Relaxed structures: Ga4P2AsSb

In Ga4P2AsSb, every Ga atom was replaced by B or Al. Each began in the structure of Ga4P2AsSb, and the atoms and the lattice relaxed within its symmetry.

Ga4P2AsSb (Cm), relaxed in PBE (VASP):
{"group": "Cm", "cell": {"a": 13.491, "b": 4.062, "c": 7.041, "beta": 100.01}, "sites": [["As", "2a", 0.1877, 0.5, 0.5632], ["Ga", "2a", 0.2558, 0, 0.7386], ["Ga", "2a", 0.26, 0.5, 0.2685], ["Ga", "2a", 0.4867, 0.5, 0.9954], ["Ga", "2a", 0.4986, 0, 0.4984], ["P", "2a", 0.4353, 0, 0.8066], ["P", "2a", 0.4393, 0.5, 0.3169], ["Sb", "2a", 0.1866, 0, 0.0623]]}

Ga4P2AsSb (Cm), relaxed in LDA (CP2K):
{"group": "Cm", "cell": {"a": 13.2, "b": 3.976, "c": 6.883, "beta": 100.03}, "sites": [["As", "2a", 0.1876, 0.5, 0.5633], ["Ga", "2a", 0.2556, 0, 0.7385], ["Ga", "2a", 0.2596, 0.5, 0.2679], ["Ga", "2a", 0.487, 0.5, 0.9956], ["Ga", "2a", 0.4988, 0, 0.4985], ["P", "2a", 0.4355, 0, 0.8068], ["P", "2a", 0.4394, 0.5, 0.3171], ["Sb", "2a", 0.1865, 0, 0.0623]]}

B4P2AsSb (Cm), relaxed in PBE (VASP):
{"group": "Cm", "cell": {"a": 11.276, "b": 3.393, "c": 5.889, "beta": 99.96}, "sites": [["As", "2a", 0.3106, 0, 0.4379], ["B", "2a", 0.0022, 0.5, 0.5016], ["B", "2a", 0.0165, 0, 0.0053], ["B", "2a", 0.237, 0, 0.7278], ["B", "2a", 0.2424, 0.5, 0.264], ["P", "2a", 0.0624, 0, 0.6835], ["P", "2a", 0.0667, 0.5, 0.1933], ["Sb", "2a", 0.3122, 0.5, 0.9367]]}

B4P2AsSb (Cm), relaxed in LDA (CP2K):
{"group": "Cm", "cell": {"a": 11.105, "b": 3.343, "c": 5.797, "beta": 99.97}, "sites": [["As", "2a", 0.1893, 0.5, 0.5621], ["B", "2a", 0.257, 0, 0.7362], ["B", "2a", 0.2624, 0.5, 0.2715], ["B", "2a", 0.4841, 0.5, 0.9948], ["B", "2a", 0.4981, 0, 0.4987], ["P", "2a", 0.4334, 0, 0.8066], ["P", "2a", 0.4378, 0.5, 0.3167], ["Sb", "2a", 0.1878, 0, 0.0634]]}

Al4P2AsSb (Cm), relaxed in PBE (VASP):
{"group": "Cm", "cell": {"a": 13.477, "b": 4.056, "c": 7.028, "beta": 100.01}, "sites": [["Al", "2a", 0.2561, 0, 0.7366], ["Al", "2a", 0.2606, 0.5, 0.2701], ["Al", "2a", 0.4856, 0.5, 0.9951], ["Al", "2a", 0.4986, 0, 0.4987], ["As", "2a", 0.187, 0.5, 0.5637], ["P", "2a", 0.4358, 0, 0.8063], ["P", "2a", 0.4404, 0.5, 0.3181], ["Sb", "2a", 0.1859, 0, 0.0613]]}

Al4P2AsSb (Cm), relaxed in LDA (CP2K):
{"group": "Cm", "cell": {"a": 13.254, "b": 3.991, "c": 6.911, "beta": 100.03}, "sites": [["Al", "2a", 0.2557, 0, 0.737], ["Al", "2a", 0.2598, 0.5, 0.2694], ["Al", "2a", 0.4862, 0.5, 0.9953], ["Al", "2a", 0.499, 0, 0.4987], ["As", "2a", 0.1871, 0.5, 0.5639], ["P", "2a", 0.436, 0, 0.8063], ["P", "2a", 0.4402, 0.5, 0.318], ["Sb", "2a", 0.186, 0, 0.0613]]}

Al4P2AsSb (Cm), held on the lattice of Ga4P2AsSb, relaxed in PBE (VASP):
{"group": "Cm", "cell": {"a": 13.49, "b": 4.062, "c": 7.041, "beta": 100.01}, "sites": [["Al", "2a", 0.2561, 0, 0.7367], ["Al", "2a", 0.2605, 0.5, 0.2701], ["Al", "2a", 0.4856, 0.5, 0.9951], ["Al", "2a", 0.4986, 0, 0.4988], ["As", "2a", 0.1871, 0.5, 0.5637], ["P", "2a", 0.4358, 0, 0.8063], ["P", "2a", 0.4404, 0.5, 0.3181], ["Sb", "2a", 0.186, 0, 0.0613]]}

Al4P2AsSb (Cm), held on the lattice of Ga4P2AsSb, relaxed in LDA (CP2K):
{"group": "Cm", "cell": {"a": 13.2, "b": 3.976, "c": 6.883, "beta": 100.03}, "sites": [["Al", "2a", 0.2558, 0, 0.7369], ["Al", "2a", 0.2599, 0.5, 0.2695], ["Al", "2a", 0.486, 0.5, 0.9953], ["Al", "2a", 0.499, 0, 0.4987], ["As", "2a", 0.187, 0.5, 0.564], ["P", "2a", 0.4361, 0, 0.8063], ["P", "2a", 0.4404, 0.5, 0.318], ["Sb", "2a", 0.1859, 0, 0.0613]]}
